Relaxed structures: HfZrTiN3

One point defect at a time was put into HfZrTiN3: N vacancy (site 1 of 3); Hf vacancy; Ti-on-Hf antisite. The perfect cell has 30 atoms. Its lattice was held, and the atoms relaxed.

A neutral N vacancy (site 1 of 3) in HfZrTiN3 (Imm2), 30-atom cell, relaxed in r2SCAN:
29
Lattice="4.7401 -2.233 4.7365 -4.7401 2.233 4.7365 -6.3202 -4.4661 0" pbc="T T T"
Zr 0 0 0.029
N -4.73 -4.457 1.627
Ti -4.834 -2.237 1.636
Ti -1.486 -2.229 1.636
N -1.591 -0.009 1.627
Hf -3.153 -4.465 3.142
N -6.33 -2.233 3.107
N -3.16 -2.233 3.077
N 0.01 -2.233 3.107
Hf -3.167 -0.001 3.142
Hf 0 0 3.132
N -1.595 -4.465 4.747
Zr -7.907 -2.238 4.742
Zr 1.587 -2.228 4.742
N -4.726 -0.002 4.747
N -4.755 -4.474 4.757
Zr -4.735 -2.227 4.76
Zr -1.585 -2.239 4.76
N -1.565 0.008 4.757
Ti -3.129 -4.481 6.295
N -6.324 -2.224 6.346
N -3.16 -2.233 6.348
N 0.004 -2.242 6.346
Ti -3.191 0.015 6.295
Ti 0 0 6.351
N -4.742 -4.473 7.818
N -1.578 0.007 7.818
Hf -4.772 -2.243 7.851
Hf -1.548 -2.223 7.851

A neutral N vacancy (site 1 of 3) in HfZrTiN3 (Imm2), 30-atom cell, relaxed in PBEsol:
29
Lattice="4.7064 -2.2203 4.7007 -4.7064 2.2203 4.7007 -6.2752 -4.4405 0" pbc="T T T"
Zr 0 0 0.021
N -4.695 -4.428 1.604
Ti -4.806 -2.227 1.635
Ti -1.469 -2.213 1.635
N -1.58 -0.013 1.604
N -3.138 -2.22 3.037
Hf -3.13 -4.439 3.123
N -6.29 -2.216 3.081
N 0.014 -2.224 3.081
Hf -3.145 -0.002 3.123
Hf 0 0 3.111
N -4.72 -4.449 4.736
N -1.572 -4.439 4.727
Zr -7.847 -2.241 4.705
Zr -4.7 -2.217 4.716
Zr -1.576 -2.223 4.716
Zr 1.572 -2.199 4.705
N -4.704 -0.002 4.727
N -1.555 0.008 4.736
Ti -3.11 -4.458 6.249
Ti -3.166 0.017 6.249
N -6.279 -2.208 6.289
N -3.138 -2.22 6.301
N 0.003 -2.233 6.289
Ti 0 0 6.299
N -4.704 -4.444 7.758
Hf -4.744 -2.231 7.789
Hf -1.531 -2.209 7.789
N -1.571 0.003 7.758

A neutral Hf vacancy in HfZrTiN3 (Imm2), 30-atom cell, relaxed in r2SCAN:
29
Lattice="4.7401 -2.233 4.7365 -4.7401 2.233 4.7365 -6.3202 -4.4661 0" pbc="T T T"
N -3.148 -2.223 0.007
N -4.804 -4.484 1.565
Ti -4.627 -2.353 1.644
Ti -1.671 -2.308 1.638
N -1.587 -0.014 1.621
Hf -6.25 -4.45 3.135
N -6.322 -2.258 3.115
N -3.123 -2.152 3.079
N 0 -2.233 3.078
Hf -3.152 0.094 3.134
Zr -1.681 -6.629 4.673
Zr -4.639 -2.303 4.673
Zr -1.607 -2.29 4.71
Zr 1.607 -2.176 4.71
N -4.74 0 4.717
N -1.593 -0.01 4.744
N -4.835 -4.471 4.845
N -1.485 -4.461 4.845
Zr -7.9 -2.233 4.885
Ti -3.16 -4.466 6.214
N -6.256 -2.215 6.302
Ti -6.434 -4.346 6.38
N -3.153 -2.219 6.357
N 0 -2.233 6.356
Ti -3.069 0.075 6.374
N -1.617 -0.081 7.816
N -4.738 -4.442 7.852
Hf -1.588 -2.327 7.87
Hf -4.81 -2.249 7.871

A neutral Hf vacancy in HfZrTiN3 (Imm2), 30-atom cell, relaxed in PBEsol:
29
Lattice="4.7064 -2.2203 4.7007 -4.7064 2.2203 4.7007 -6.2752 -4.4405 0" pbc="T T T"
N -3.13 -2.209 0.022
N -4.758 -4.452 1.556
Ti -4.607 -2.328 1.628
Ti -1.642 -2.283 1.614
N -1.573 -0.005 1.602
N -3.103 -2.155 3.05
N 0 -2.22 3.047
Hf -6.208 -4.427 3.117
N -6.276 -2.243 3.082
Hf -3.129 0.08 3.113
Zr -1.658 -6.602 4.641
Zr -4.617 -2.279 4.641
Zr -1.592 -2.27 4.674
Zr 1.592 -2.171 4.674
N -4.706 0 4.705
N -1.576 -0.011 4.722
N -4.786 -4.445 4.814
N -1.489 -4.436 4.814
Zr -7.844 -2.22 4.826
Ti -3.138 -4.441 6.185
Ti -6.374 -4.333 6.329
N -6.224 -2.208 6.257
N -3.134 -2.215 6.303
N 0 -2.22 6.3
Ti -3.064 0.062 6.315
N -4.705 -4.417 7.783
Hf -1.577 -2.3 7.814
Hf -4.773 -2.234 7.818
N -1.604 -0.065 7.75

A neutral Ti-on-Hf antisite in HfZrTiN3 (Imm2), 30-atom cell, relaxed in r2SCAN:
30
Lattice="4.7401 -2.233 4.7365 -4.7401 2.233 4.7365 -6.3202 -4.4661 0" pbc="T T T"
N -3.16 -2.227 0.007
N -4.737 -4.471 1.632
Ti -4.683 -2.282 1.611
Ti -1.629 -2.269 1.595
N -1.576 -0.011 1.629
Hf -6.292 -4.461 3.146
Ti -3.16 -4.466 3.093
N -6.326 -2.231 3.095
N -3.157 -2.25 3.102
N 0 -2.233 3.092
Hf -3.159 0.02 3.136
Zr -1.603 -6.677 4.747
N -4.727 -4.466 4.743
N -1.594 -4.466 4.743
Zr -4.717 -2.256 4.747
Zr -1.599 -2.257 4.747
Zr 1.599 -2.209 4.747
N -1.58 -0.006 4.744
Zr -7.9 -2.233 4.808
N -4.74 0 4.754
Ti -3.16 -4.466 6.254
Ti -6.378 -4.418 6.348
N 0 -2.233 6.349
Ti -3.111 0.036 6.332
N -6.323 -2.229 6.368
N -3.164 -2.222 6.366
N -4.734 -4.468 7.831
N -1.583 0.017 7.838
Hf -1.581 -2.253 7.873
Hf -4.769 -2.238 7.883

A neutral Ti-on-Hf antisite in HfZrTiN3 (Imm2), 30-atom cell, relaxed in PBEsol:
30
Lattice="4.7064 -2.2203 4.7007 -4.7064 2.2203 4.7007 -6.2752 -4.4405 0" pbc="T T T"
N -3.139 -2.215 0.023
N -4.692 -4.443 1.621
Ti -4.663 -2.259 1.592
Ti -1.607 -2.251 1.578
N -1.565 -0.006 1.609
Hf -6.25 -4.437 3.127
Ti -3.138 -4.441 3.085
N -6.281 -2.217 3.063
N -3.138 -2.248 3.07
N 0 -2.22 3.061
Hf -3.138 0.011 3.119
Zr -1.584 -6.642 4.709
N -4.684 -4.44 4.713
N -1.591 -4.441 4.713
Zr -4.692 -2.239 4.709
Zr -1.585 -2.241 4.707
Zr 1.585 -2.199 4.707
N -4.706 0 4.736
N -1.567 -0.005 4.723
Zr -7.844 -2.22 4.755
Ti -3.138 -4.441 6.218
Ti -6.318 -4.401 6.293
N -6.289 -2.218 6.322
N -3.142 -2.214 6.31
N 0 -2.22 6.294
Ti -3.1 0.031 6.278
N -4.701 -4.444 7.764
Hf -4.732 -2.223 7.828
Hf -1.569 -2.231 7.82
N -1.568 0.028 7.77
